Computed properties of SnGe3Se4S4 (P1)

SnGe3Se4S4 was modelled from SiS2 (P21/c) by replacing Si by Ge, then making a 1 + 1 superlattice of S and Se (100) planes, then replacing 25% of the Ge by Sn in an ordered pattern.

The geometry is from r2SCAN+D3(BJ) (VASP, 500 eV cutoff). Single-point runs followed with the hybrid HSE06+D3(BJ) (VASP). Values from rev-vdW-DF2 (VASP) follow a separate relaxation.

Computing times, on virtual CPUs of a shared Intel Xeon server
Method | k-points | One run
r2SCAN+D3(BJ) (VASP) | 4×4×3 | not given
r2SCAN+D3(BJ) (GPAW) | 4×4×3 | 9.1 min on 8 CPUs
rev-vdW-DF2 (VASP) | 4×4×3 | not given
TM (VASP) | 4×4×3 | not given
B3PW91 (VASP) | 2×2×2 | not given
HSE06+D3(BJ) (VASP) | 2×2×2 | not given
One run is the wall time to compute the 12-atom cell from scratch, at fixed geometry with those k-points, plus any analysis of its bands, orbitals and charges, which differs between methods.

The formation energy's elemental references include the S8 molecule.

The crystal is triclinic (P1). Its primitive cell in fractional coordinates:
a, b, c = 6.202, 6.215, 8.566 Å; α, β, γ = 91.01°, 89.85°, 80.36°
Sn 0.8782 0.1228 0.867
Ge 0.1252 0.8653 0.1464
Ge 0.627 0.8738 0.3579
Ge 0.3794 0.131 0.6238
Se 0.5131 0.2556 0.3875
Se 0.0059 0.2462 0.1319
Se 0.4725 0.264 0.8674
Se 0.0016 0.2529 0.6093
S 0.5089 0.7733 0.5885
S 0.019 0.7407 0.9173
S 0.4857 0.7396 0.1456
S 0.9834 0.7348 0.3575

Property | Method and value
Band gap (eV) | r2SCAN+D3(BJ) gives 1.82, HSE06+D3(BJ) gives 2.46, rev-vdW-DF2 gives 1.17
Formation energy (eV/atom) | r2SCAN+D3(BJ) gives −0.380, rev-vdW-DF2 gives −0.308
Volume per atom (Å³) | r2SCAN+D3(BJ) gives 27.12, rev-vdW-DF2 gives 26.94
Harmonic-mean electron mass (m_e) | r2SCAN+D3(BJ) gives 0.642, rev-vdW-DF2 gives 0.547

In r2SCAN+D3(BJ) the gap is indirect; the valence edge is mainly Se p.

At 0 K, the machine-learned potential SevenNet-l3i5+D3(BJ) finds no imaginary vibration in a supercell of 48 atoms.